Relaxed structures: C8H7ClO2Ru

Biaxial strain was applied to C8H7ClO2Ru in the (001) plane. Positive strain is tensile. The atoms and the rest of the lattice relaxed, so that the only stress is the imposed one.

C8H7ClO2Ru (P-1), +1% biaxial strain in the (001) plane, relaxed in r2SCAN+D3(BJ):
{"group": "P-1", "cell": {"a": 6.804, "b": 7.642, "c": 9.372, "alpha": 91.16, "beta": 94.27, "gamma": 113.61}, "sites": [["C", "2i", 0.1512, 0.1177, 0.3272], ["C", "2i", 0.1728, 0.0597, 0.1861], ["C", "2i", 0.1824, 0.314, 0.3282], ["C", "2i", 0.2141, 0.2206, 0.0987], ["C", "2i", 0.2172, 0.3758, 0.1855], ["C", "2i", 0.2496, 0.567, 0.1343], ["C", "2i", 0.3639, 0.8353, 0.823], ["C", "2i", 0.3901, 0.7601, 0.5512], ["Cl", "2i", 0.2504, 0.3968, 0.7264], ["H", "2i", 0.1031, 0.5907, 0.1455], ["H", "2i", 0.1188, 0.0276, 0.417], ["H", "2i", 0.1539, 0.9184, 0.1509], ["H", "2i", 0.1747, 0.3973, 0.4203], ["H", "2i", 0.2364, 0.2251, 0.9858], ["H", "2i", 0.2833, 0.5744, 0.0224], ["H", "2i", 0.3819, 0.6801, 0.1978], ["O", "2i", 0.2912, 0.9209, 0.887], ["O", "2i", 0.3172, 0.7914, 0.4451], ["Ru", "2i", 0.4846, 0.277, 0.2751]]}

C8H7ClO2Ru (P-1), +2% biaxial strain in the (001) plane, relaxed in r2SCAN+D3(BJ):
{"group": "P-1", "cell": {"a": 6.871, "b": 7.718, "c": 9.315, "alpha": 91.03, "beta": 94.55, "gamma": 113.61}, "sites": [["C", "2i", 0.1567, 0.1187, 0.3299], ["C", "2i", 0.1757, 0.0596, 0.188], ["C", "2i", 0.1871, 0.313, 0.3297], ["C", "2i", 0.2146, 0.2179, 0.099], ["C", "2i", 0.2187, 0.3725, 0.1854], ["C", "2i", 0.2498, 0.5613, 0.1331], ["C", "2i", 0.3635, 0.8336, 0.8229], ["C", "2i", 0.3891, 0.7602, 0.5497], ["Cl", "2i", 0.2518, 0.4012, 0.7272], ["H", "2i", 0.106, 0.5858, 0.1465], ["H", "2i", 0.1265, 0.0308, 0.421], ["H", "2i", 0.1568, 0.9194, 0.1533], ["H", "2i", 0.1809, 0.3962, 0.4221], ["H", "2i", 0.2348, 0.2211, 0.9852], ["H", "2i", 0.2787, 0.5669, 0.0198], ["H", "2i", 0.3833, 0.6736, 0.1951], ["O", "2i", 0.2892, 0.9166, 0.8868], ["O", "2i", 0.3169, 0.7914, 0.4429], ["Ru", "2i", 0.4855, 0.276, 0.2755]]}

C8H7ClO2Ru (P-1), +3% biaxial strain in the (001) plane, relaxed in r2SCAN+D3(BJ):
{"group": "P-1", "cell": {"a": 6.939, "b": 7.794, "c": 9.233, "alpha": 90.92, "beta": 94.65, "gamma": 113.61}, "sites": [["C", "2i", 0.1628, 0.1196, 0.3348], ["C", "2i", 0.1791, 0.0586, 0.1919], ["C", "2i", 0.1912, 0.3114, 0.3325], ["C", "2i", 0.2141, 0.2133, 0.1002], ["C", "2i", 0.2188, 0.3676, 0.186], ["C", "2i", 0.2469, 0.5533, 0.1315], ["C", "2i", 0.3629, 0.8313, 0.8233], ["C", "2i", 0.3874, 0.7592, 0.5475], ["Cl", "2i", 0.2556, 0.4041, 0.7281], ["H", "2i", 0.1076, 0.5802, 0.1503], ["H", "2i", 0.1361, 0.035, 0.4283], ["H", "2i", 0.161, 0.9194, 0.1585], ["H", "2i", 0.1864, 0.3953, 0.425], ["H", "2i", 0.2318, 0.2143, 0.9851], ["H", "2i", 0.266, 0.5549, 0.0157], ["H", "2i", 0.3844, 0.6651, 0.189], ["O", "2i", 0.2872, 0.9116, 0.8875], ["O", "2i", 0.3155, 0.7898, 0.4396], ["Ru", "2i", 0.4864, 0.2754, 0.2765]]}

C8H7ClO2Ru (P-1), +3% biaxial strain in the (001) plane, relaxed in rVV10:
{"group": "P-1", "cell": {"a": 6.952, "b": 7.783, "c": 9.189, "alpha": 90.93, "beta": 94.07, "gamma": 113.66}, "sites": [["C", "2i", 0.1598, 0.1177, 0.3391], ["C", "2i", 0.1759, 0.0559, 0.1947], ["C", "2i", 0.1881, 0.3108, 0.3364], ["C", "2i", 0.2111, 0.2115, 0.1016], ["C", "2i", 0.2157, 0.3672, 0.188], ["C", "2i", 0.2435, 0.5541, 0.1323], ["C", "2i", 0.3601, 0.8321, 0.8252], ["C", "2i", 0.3832, 0.7579, 0.5444], ["Cl", "2i", 0.2529, 0.3972, 0.7299], ["H", "2i", 0.1048, 0.5827, 0.1535], ["H", "2i", 0.1329, 0.0327, 0.434], ["H", "2i", 0.1571, 0.9154, 0.1612], ["H", "2i", 0.1828, 0.395, 0.4301], ["H", "2i", 0.2284, 0.212, 0.985], ["H", "2i", 0.2608, 0.5549, 0.0147], ["H", "2i", 0.3831, 0.667, 0.1882], ["O", "2i", 0.2843, 0.9138, 0.8909], ["O", "2i", 0.31, 0.7886, 0.4356], ["Ru", "2i", 0.488, 0.276, 0.2778]]}

C8H7ClO2Ru (P-1), +3% biaxial strain in the (001) plane, other dimensions held, relaxed in r2SCAN+D3(BJ):
{"group": "P-1", "cell": {"a": 6.939, "b": 7.794, "c": 9.421, "alpha": 91.3, "beta": 94.18, "gamma": 113.62}, "sites": [["C", "2i", 0.1628, 0.1199, 0.3316], ["C", "2i", 0.1789, 0.06, 0.1909], ["C", "2i", 0.1926, 0.3122, 0.3314], ["C", "2i", 0.2152, 0.2157, 0.1025], ["C", "2i", 0.2207, 0.3696, 0.1883], ["C", "2i", 0.2492, 0.556, 0.1367], ["C", "2i", 0.3626, 0.8307, 0.826], ["C", "2i", 0.387, 0.7596, 0.5545], ["Cl", "2i", 0.2549, 0.4044, 0.7301], ["H", "2i", 0.107, 0.5799, 0.1523], ["H", "2i", 0.1349, 0.0341, 0.4223], ["H", "2i", 0.1596, 0.9207, 0.1566], ["H", "2i", 0.1882, 0.3958, 0.4229], ["H", "2i", 0.2327, 0.2173, 0.9895], ["H", "2i", 0.2748, 0.5608, 0.024], ["H", "2i", 0.3823, 0.6679, 0.1965], ["O", "2i", 0.2865, 0.9099, 0.8906], ["O", "2i", 0.3152, 0.7896, 0.4491], ["Ru", "2i", 0.4869, 0.2754, 0.274]]}

C8H7ClO2Ru (P-1), +3% biaxial strain in the (001) plane, other dimensions held, relaxed in rVV10:
{"group": "P-1", "cell": {"a": 6.952, "b": 7.783, "c": 9.394, "alpha": 91.14, "beta": 93.51, "gamma": 113.67}, "sites": [["C", "2i", 0.1589, 0.117, 0.3357], ["C", "2i", 0.1752, 0.057, 0.1936], ["C", "2i", 0.1894, 0.3107, 0.3352], ["C", "2i", 0.2126, 0.2144, 0.1042], ["C", "2i", 0.2184, 0.3694, 0.1907], ["C", "2i", 0.2473, 0.5574, 0.1381], ["C", "2i", 0.3594, 0.8316, 0.8282], ["C", "2i", 0.3837, 0.7593, 0.5518], ["Cl", "2i", 0.2518, 0.3986, 0.7318], ["H", "2i", 0.1045, 0.5819, 0.1543], ["H", "2i", 0.13, 0.0299, 0.4274], ["H", "2i", 0.1547, 0.9166, 0.1591], ["H", "2i", 0.1849, 0.3943, 0.4279], ["H", "2i", 0.2303, 0.2164, 0.9901], ["H", "2i", 0.2743, 0.5626, 0.0242], ["H", "2i", 0.3808, 0.6703, 0.1972], ["O", "2i", 0.2825, 0.9109, 0.8947], ["O", "2i", 0.3108, 0.7884, 0.4454], ["Ru", "2i", 0.4881, 0.2749, 0.275]]}
